Relaxed structures: Sb2Se2Te

In Sb2Se2Te, one Sb atom in 14 (next to 6 Se) was replaced by Zr, Ta or Ir. All runs used one cell of 35 atoms, in which the atoms and the lattice relaxed.

Sb2Se2Te (R3m), relaxed in r2SCAN+rVV10+SOC (our DFT code):
{"group": "R3m", "cell": {"a": 4.118, "c": 29.549}, "sites": [["Sb", "3a", 0, 0, 0.7893], ["Sb", "3a", 0, 0, 0.9985], ["Se", "3a", 0, 0, 0.1737], ["Se", "3a", 0, 0, 0.3948], ["Te", "3a", 0, 0, 0.6054]]}

Zr substituting for Sb (next to 6 Se) in Sb2Se2Te (R3m), 1 in 14, relaxed in r2SCAN+rVV10 (our DFT code):
{"group": "R3", "cell": {"a": 10.965, "c": 29.197}, "sites": [["Sb", "3a", 0, 0, 0.7145], ["Sb", "9b", 0.0478, 0.8089, 0.1707], ["Sb", "9b", 0.0489, 0.8107, 0.3792], ["Sb", "9b", 0.1415, 0.4271, 0.5037], ["Sb", "9b", 0.1467, 0.4276, 0.7126], ["Se", "3a", 0, 0, 0.1103], ["Se", "3a", 0, 0, 0.8865], ["Se", "9b", 0.0465, 0.8199, 0.5515], ["Se", "9b", 0.0499, 0.81, 0.7756], ["Se", "9b", 0.1465, 0.4271, 0.8874], ["Se", "9b", 0.1549, 0.4454, 0.1124], ["Te", "3a", 0, 0, 0.3191], ["Te", "9b", 0.0439, 0.807, 0.9868], ["Te", "9b", 0.143, 0.428, 0.3203], ["Zr", "3a", 0, 0, 0.5008]]}

Zr substituting for Sb (next to 6 Se) in Sb2Se2Te (R3m), 1 in 14, relaxed in rVV10 (our DFT code):
{"group": "R3", "cell": {"a": 11.201, "c": 29.07}, "sites": [["Sb", "3a", 0, 0, 0.7125], ["Sb", "9b", 0.0481, 0.8089, 0.1724], ["Sb", "9b", 0.0487, 0.8101, 0.3772], ["Sb", "9b", 0.1413, 0.4273, 0.5054], ["Sb", "9b", 0.1459, 0.4278, 0.7108], ["Se", "3a", 0, 0, 0.1109], ["Se", "3a", 0, 0, 0.8897], ["Se", "9b", 0.0452, 0.8222, 0.5539], ["Se", "9b", 0.0509, 0.8108, 0.7762], ["Se", "9b", 0.1464, 0.427, 0.8906], ["Se", "9b", 0.1552, 0.4457, 0.1126], ["Te", "3a", 0, 0, 0.3162], ["Te", "9b", 0.044, 0.8072, 0.9839], ["Te", "9b", 0.1427, 0.4282, 0.3175], ["Zr", "3a", 0, 0, 0.5016]]}

Zr substituting for Sb (next to 6 Se) in Sb2Se2Te (R3m), 1 in 14, relaxed in r2SCAN+rVV10+SOC (our DFT code):
{"group": "R3", "cell": {"a": 10.964, "c": 29.216}, "sites": [["Sb", "3a", 0, 0, 0.2852], ["Sb", "9b", 0.0481, 0.2399, 0.1627], ["Sb", "9b", 0.0524, 0.2391, 0.9543], ["Sb", "9b", 0.142, 0.7138, 0.4961], ["Sb", "9b", 0.1442, 0.7157, 0.2873], ["Se", "3a", 0, 0, 0.1133], ["Se", "3a", 0, 0, 0.8897], ["Se", "9b", 0.043, 0.2214, 0.5543], ["Se", "9b", 0.0523, 0.2391, 0.7792], ["Se", "9b", 0.1434, 0.7162, 0.8911], ["Se", "9b", 0.1537, 0.7131, 0.1151], ["Te", "3a", 0, 0, 0.6809], ["Te", "9b", 0.0483, 0.2384, 0.3465], ["Te", "9b", 0.1405, 0.7112, 0.6801], ["Zr", "3a", 0, 0, 0.4993]]}

Zr substituting for Sb (next to 6 Se) in Sb2Se2Te (R3m), 1 in 14, relaxed in optB88-vdW (CP2K):
{"group": "R3", "cell": {"a": 11.206, "c": 29.316}, "sites": [["Sb", "3a", 0, 0, 0.5727], ["Sb", "9b", 0.0479, 0.2399, 0.4475], ["Sb", "9b", 0.0515, 0.2389, 0.241], ["Sb", "9b", 0.1421, 0.7151, 0.7805], ["Sb", "9b", 0.1435, 0.7155, 0.5745], ["Se", "3a", 0, 0, 0.1749], ["Se", "3a", 0, 0, 0.3969], ["Se", "9b", 0.0425, 0.2196, 0.8395], ["Se", "9b", 0.0528, 0.2397, 0.0627], ["Se", "9b", 0.1442, 0.7177, 0.1763], ["Se", "9b", 0.157, 0.7116, 0.3995], ["Te", "3a", 0, 0, 0.9686], ["Te", "9b", 0.048, 0.2386, 0.6341], ["Te", "9b", 0.1403, 0.7102, 0.9677], ["Zr", "3a", 0, 0, 0.7849]]}

Ta substituting for Sb (next to 6 Se) in Sb2Se2Te (R3m), 1 in 14, relaxed in r2SCAN+rVV10 (our DFT code):
{"group": "R3", "cell": {"a": 10.983, "c": 28.907}, "sites": [["Sb", "3a", 0, 0, 0.8576], ["Sb", "9b", 0.049, 0.8102, 0.3136], ["Sb", "9b", 0.0493, 0.8107, 0.5224], ["Sb", "9b", 0.1407, 0.4276, 0.6469], ["Sb", "9b", 0.1458, 0.4278, 0.8546], ["Se", "3a", 0, 0, 0.0298], ["Se", "3a", 0, 0, 0.2546], ["Se", "9b", 0.043, 0.8305, 0.6931], ["Se", "9b", 0.0534, 0.8122, 0.9187], ["Se", "9b", 0.1482, 0.4262, 0.0304], ["Se", "9b", 0.1595, 0.4532, 0.257], ["Ta", "3a", 0, 0, 0.6439], ["Te", "3a", 0, 0, 0.4619], ["Te", "9b", 0.0405, 0.8036, 0.1285], ["Te", "9b", 0.1428, 0.4273, 0.4628]]}

Ta substituting for Sb (next to 6 Se) in Sb2Se2Te (R3m), 1 in 14, relaxed in rVV10 (our DFT code):
{"group": "R3", "cell": {"a": 11.234, "c": 28.785}, "sites": [["Sb", "3a", 0, 0, 0.7125], ["Sb", "9b", 0.0492, 0.8107, 0.3776], ["Sb", "9b", 0.0498, 0.8113, 0.1721], ["Sb", "9b", 0.1399, 0.429, 0.5054], ["Sb", "9b", 0.1449, 0.4277, 0.7099], ["Se", "3a", 0, 0, 0.1125], ["Se", "3a", 0, 0, 0.8899], ["Se", "9b", 0.0417, 0.8316, 0.5525], ["Se", "9b", 0.0546, 0.8136, 0.7765], ["Se", "9b", 0.1482, 0.4264, 0.8906], ["Se", "9b", 0.1605, 0.4537, 0.1142], ["Ta", "3a", 0, 0, 0.5032], ["Te", "3a", 0, 0, 0.3165], ["Te", "9b", 0.0409, 0.804, 0.9831], ["Te", "9b", 0.142, 0.4274, 0.3172]]}

Ta substituting for Sb (next to 6 Se) in Sb2Se2Te (R3m), 1 in 14, relaxed in r2SCAN+rVV10+SOC (our DFT code):
{"group": "R3", "cell": {"a": 10.97, "c": 28.959}, "sites": [["Sb", "3a", 0, 0, 0.7142], ["Sb", "9b", 0.0483, 0.8099, 0.1707], ["Sb", "9b", 0.0488, 0.8106, 0.3794], ["Sb", "9b", 0.1405, 0.4276, 0.5043], ["Sb", "9b", 0.1458, 0.4274, 0.7119], ["Se", "3a", 0, 0, 0.1112], ["Se", "3a", 0, 0, 0.8874], ["Se", "9b", 0.0434, 0.8306, 0.5502], ["Se", "9b", 0.0516, 0.8111, 0.7758], ["Se", "9b", 0.1479, 0.4266, 0.8879], ["Se", "9b", 0.1599, 0.4528, 0.1141], ["Ta", "3a", 0, 0, 0.5011], ["Te", "3a", 0, 0, 0.3187], ["Te", "9b", 0.0419, 0.8051, 0.9858], ["Te", "9b", 0.1433, 0.4274, 0.3197]]}

Ta substituting for Sb (next to 6 Se) in Sb2Se2Te (R3m), 1 in 14, relaxed in optB88-vdW (CP2K):
{"group": "R3", "cell": {"a": 11.246, "c": 28.996}, "sites": [["Sb", "3a", 0, 0, 0.2869], ["Sb", "9b", 0.0452, 0.2384, 0.1617], ["Sb", "9b", 0.0507, 0.2389, 0.9562], ["Sb", "9b", 0.144, 0.7159, 0.2884], ["Sb", "9b", 0.1444, 0.7167, 0.495], ["Se", "3a", 0, 0, 0.111], ["Se", "3a", 0, 0, 0.8874], ["Se", "9b", 0.0393, 0.211, 0.5522], ["Se", "9b", 0.0554, 0.2402, 0.777], ["Se", "9b", 0.1467, 0.7212, 0.8903], ["Se", "9b", 0.1668, 0.7082, 0.115], ["Ta", "3a", 0, 0, 0.4978], ["Te", "3a", 0, 0, 0.6827], ["Te", "9b", 0.0484, 0.2395, 0.3488], ["Te", "9b", 0.1374, 0.7073, 0.6829]]}

Ir substituting for Sb (next to 6 Se) in Sb2Se2Te (R3m), 1 in 14, relaxed in r2SCAN+rVV10 (our DFT code):
{"group": "R3", "cell": {"a": 10.827, "c": 29.39}, "sites": [["Ir", "3a", 0, 0, 0.3594], ["Sb", "3a", 0, 0, 0.1438], ["Sb", "9b", 0.0488, 0.242, 0.0184], ["Sb", "9b", 0.0519, 0.2392, 0.8104], ["Sb", "9b", 0.1425, 0.7217, 0.3536], ["Sb", "9b", 0.143, 0.7158, 0.1446], ["Se", "3a", 0, 0, 0.7502], ["Se", "3a", 0, 0, 0.9659], ["Se", "9b", 0.0426, 0.2133, 0.4075], ["Se", "9b", 0.0487, 0.2433, 0.6346], ["Se", "9b", 0.1407, 0.7163, 0.7495], ["Se", "9b", 0.1668, 0.7077, 0.9762], ["Te", "3a", 0, 0, 0.5389], ["Te", "9b", 0.0482, 0.2378, 0.2045], ["Te", "9b", 0.1394, 0.7093, 0.5374]]}

Ir substituting for Sb (next to 6 Se) in Sb2Se2Te (R3m), 1 in 14, relaxed in rVV10 (our DFT code):
{"group": "R3", "cell": {"a": 11.085, "c": 29.127}, "sites": [["Ir", "3a", 0, 0, 0.5002], ["Sb", "3a", 0, 0, 0.2886], ["Sb", "9b", 0.0489, 0.2416, 0.1599], ["Sb", "9b", 0.0508, 0.2387, 0.9557], ["Sb", "9b", 0.1424, 0.7195, 0.4948], ["Sb", "9b", 0.1433, 0.716, 0.2888], ["Se", "3a", 0, 0, 0.106], ["Se", "3a", 0, 0, 0.8925], ["Se", "9b", 0.0419, 0.2122, 0.5502], ["Se", "9b", 0.0497, 0.2419, 0.7745], ["Se", "9b", 0.1424, 0.7173, 0.8916], ["Se", "9b", 0.1668, 0.7076, 0.1162], ["Te", "3a", 0, 0, 0.6839], ["Te", "9b", 0.048, 0.2378, 0.3505], ["Te", "9b", 0.1392, 0.7097, 0.6835]]}

Ir substituting for Sb (next to 6 Se) in Sb2Se2Te (R3m), 1 in 14, relaxed in r2SCAN+rVV10+SOC (our DFT code):
{"group": "R3", "cell": {"a": 10.833, "c": 29.356}, "sites": [["Ir", "3a", 0, 0, 0.7878], ["Sb", "3a", 0, 0, 0.5724], ["Sb", "9b", 0.0488, 0.242, 0.4469], ["Sb", "9b", 0.0519, 0.2392, 0.2391], ["Sb", "9b", 0.1425, 0.7216, 0.7821], ["Sb", "9b", 0.143, 0.7158, 0.5733], ["Se", "3a", 0, 0, 0.1787], ["Se", "3a", 0, 0, 0.3943], ["Se", "9b", 0.0426, 0.2131, 0.836], ["Se", "9b", 0.0488, 0.2431, 0.063], ["Se", "9b", 0.1408, 0.7163, 0.178], ["Se", "9b", 0.1667, 0.7078, 0.4046], ["Te", "3a", 0, 0, 0.9676], ["Te", "9b", 0.0482, 0.2377, 0.6333], ["Te", "9b", 0.1394, 0.7094, 0.9662]]}

Ir substituting for Sb (next to 6 Se) in Sb2Se2Te (R3m), 1 in 14, relaxed in optB88-vdW (CP2K):
{"group": "R3", "cell": {"a": 11.095, "c": 29.391}, "sites": [["Ir", "3a", 0, 0, 0.4995], ["Sb", "3a", 0, 0, 0.7118], ["Sb", "9b", 0.0493, 0.8096, 0.3782], ["Sb", "9b", 0.0539, 0.809, 0.1713], ["Sb", "9b", 0.1402, 0.4246, 0.5063], ["Sb", "9b", 0.1458, 0.4279, 0.7118], ["Se", "3a", 0, 0, 0.1073], ["Se", "3a", 0, 0, 0.8931], ["Se", "9b", 0.0407, 0.8345, 0.5495], ["Se", "9b", 0.0506, 0.8086, 0.7747], ["Se", "9b", 0.1403, 0.4242, 0.8912], ["Se", "9b", 0.1644, 0.4558, 0.1169], ["Te", "3a", 0, 0, 0.3167], ["Te", "9b", 0.0428, 0.806, 0.9841], ["Te", "9b", 0.1435, 0.4289, 0.3171]]}
